Relaxed structures: Ge2Si

One point defect at a time was put into Ge2Si: Ge-on-Si antisite; Ge vacancy (site 1 of 3); Ge interstitial. The perfect cell has 24 atoms. Its lattice was held, and the atoms relaxed.

A neutral Ge-on-Si antisite in Ge2Si (C2221), 24-atom cell, relaxed in r2SCAN:
24
Lattice="8.2747 0 0 0 -8.305 0 -4.1373 4.1525 -6.969" pbc="T T T"
Ge -0.879 -2.253 -6.921
Ge 3.256 1.894 -6.921
Si 2.243 -3.304 -5.28
Si -1.892 0.865 -5.292
Ge 4.138 -4.811 -5.226
Si -2.245 -3.293 -5.169
Ge 0.001 -0.645 -5.235
Si 1.894 0.861 -5.168
Ge -0.703 -4.145 -3.502
Ge 0.882 -2.25 -3.542
Ge 3.418 -0.006 -3.493
Ge 5.009 1.883 -3.545
Ge 0.876 -6.051 -3.438
Ge 5.017 -1.895 -3.438
Ge 6.031 -5.007 -1.761
Ge 4.095 -3.476 -1.752
Si 1.893 -0.86 -1.81
Si 2.236 -5.019 -1.683
Si 6.379 -0.863 -1.68
Ge 0 0.645 -1.744
Ge 4.855 -8.299 -0.003
Ge 7.449 -6.078 -0.01
Ge 0.722 -4.148 -0.001
Ge 3.249 -1.881 -0.046

A neutral Ge-on-Si antisite in Ge2Si (C2221), 24-atom cell, relaxed in PBEsol:
24
Lattice="8.2397 0 0 0 -8.2723 0 -4.1199 4.1361 -6.8384" pbc="T T T"
Ge 3.329 -1.921 -6.752
Ge -0.865 2.267 -6.794
Si -2.241 -3.307 -5.163
Si 1.884 0.832 -5.159
Ge 4.12 -4.836 -5.125
Si 2.232 -3.321 -5.092
Ge 0 -0.684 -5.139
Si -1.883 0.837 -5.105
Ge 0.85 -6.024 -3.466
Ge 4.979 -1.883 -3.465
Ge -0.742 -4.129 -3.438
Ge 0.857 -2.244 -3.388
Ge 3.367 -0.005 -3.429
Ge 4.973 1.872 -3.382
Si 2.226 -4.978 -1.74
Ge 4.071 -3.419 -1.725
Si 1.885 -0.831 -1.692
Si 6.354 -0.833 -1.736
Ge 0.001 0.684 -1.713
Ge 6.007 -4.953 -1.629
Ge 4.872 -8.266 -0.005
Ge 3.263 -6.386 -0.042
Ge 0.758 -4.129 -0.002
Ge 7.382 -2.252 -0.042

A neutral Ge vacancy (site 1 of 3) in Ge2Si (C2221), 24-atom cell, relaxed in r2SCAN:
23
Lattice="8.2747 0 0 0 -8.305 0 -4.1373 4.1525 -6.969" pbc="T T T"
Ge -0.869 -2.293 -6.898
Ge 2.882 -1.388 -6.614
Si 2.207 -3.317 -5.253
Si 1.968 0.685 -5.285
Si -1.899 0.917 -5.306
Ge 4.138 -4.78 -5.24
Ge -0.087 -0.677 -5.186
Si -2.211 -3.338 -5.126
Ge -0.684 -4.294 -3.454
Ge 0.829 -2.299 -3.495
Ge 3.467 -0.053 -3.504
Ge 4.982 1.895 -3.537
Ge 5.091 -1.914 -3.394
Ge 0.907 1.902 -3.232
Si 1.769 -0.697 -1.903
Si 5.97 -5.015 -1.794
Ge 4.08 -3.475 -1.75
Si 2.256 -5.098 -1.663
Si 6.501 -0.755 -1.726
Ge 3.189 -1.814 -0.1
Ge 0.755 -4.139 -0.028
Ge 7.435 -2.199 -0.021
Ge 4.904 -0.008 -0.041

A neutral Ge vacancy (site 1 of 3) in Ge2Si (C2221), 24-atom cell, relaxed in PBEsol:
23
Lattice="8.2397 0 0 0 -8.2723 0 -4.1199 4.1361 -6.8384" pbc="T T T"
Ge 2.91 -1.389 -6.386
Ge 4.13 -4.8 -5.153
Si 1.925 0.743 -5.236
Si -2.18 -3.35 -5.115
Si 2.197 -3.34 -5.079
Ge -0.08 -0.707 -5.092
Si -1.885 0.898 -5.124
Ge -0.707 -4.302 -3.393
Ge 5.083 -1.894 -3.406
Ge 3.394 -0.067 -3.415
Ge 4.932 1.884 -3.383
Ge 0.807 -2.304 -3.338
Ge 0.813 1.831 -3.19
Si 2.249 -5.059 -1.751
Si 6.551 -0.682 -1.82
Si 1.681 -0.642 -1.755
Si 5.939 -4.965 -1.672
Ge 4.059 -3.417 -1.713
Ge 7.426 -2.204 -0.122
Ge 4.945 -0.015 -0.078
Ge 3.291 -6.418 -0.036
Ge 0.8 -4.141 -0.032
Ge 3.173 -1.782 -0.029

A neutral Ge interstitial in Ge2Si (C2221), 24-atom cell, relaxed in r2SCAN:
25
Lattice="8.2747 0 0 0 -8.305 0 -4.1373 4.1525 -6.969" pbc="T T T"
Ge -0.93 -2.377 -6.966
Ge 4.067 -4.86 -5.439
Si 2.283 -3.28 -5.415
Ge 0.05 -0.789 -5.366
Si 1.892 0.741 -5.347
Ge -1.722 0.885 -5.326
Si -2.262 -3.417 -5.212
Ge 3.3 -0.3 -3.724
Ge -0.641 -4.18 -3.597
Ge 0.926 -2.33 -3.638
Ge 0.847 -6.165 -3.543
Ge 5.106 -1.941 -3.518
Ge 3.847 -6.233 -3.435
Si 6.106 1.519 -3.054
Si 1.952 -1.032 -1.892
Si 6.349 -0.559 -1.948
Si 2.408 -5.1 -1.779
Ge 4.269 -3.518 -1.781
Si 6.314 -4.816 -1.725
Ge 0.207 0.607 -1.674
Ge 7.35 -2.322 -0.186
Ge 0.832 -4.094 -0.055
Ge 3.415 -1.901 -0.144
Ge 4.904 0.032 -0.109
Ge 7.57 -6.016 -0.029

A neutral Ge interstitial in Ge2Si (C2221), 24-atom cell, relaxed in PBEsol:
25
Lattice="8.2397 0 0 0 -8.2723 0 -4.1199 4.1361 -6.8384" pbc="T T T"
Ge 3.411 -1.84 -6.77
Ge 4.067 -4.902 -5.411
Si 1.832 0.712 -5.348
Si -2.256 -3.434 -5.216
Si 2.278 -3.309 -5.22
Ge 0.006 -0.833 -5.233
Ge -1.758 0.873 -5.125
Ge 3.282 -0.287 -3.708
Ge -0.688 -4.192 -3.548
Ge 0.904 -2.339 -3.471
Ge 5.093 -1.919 -3.547
Ge 0.826 2.113 -3.539
Ge 3.895 -6.221 -3.366
Si 6.159 1.599 -2.84
Si 6.368 -0.614 -1.931
Si 2.345 -5.055 -1.834
Ge 4.182 -3.462 -1.805
Si 2 -0.994 -1.799
Si 6.277 -4.625 -1.555
Ge 0.229 0.623 -1.596
Ge 7.292 -2.377 -0.318
Ge 3.2 -6.505 -0.091
Ge 0.865 -4.073 -0.072
Ge 3.422 -1.904 -0.054
Ge 4.921 0.032 -0.103
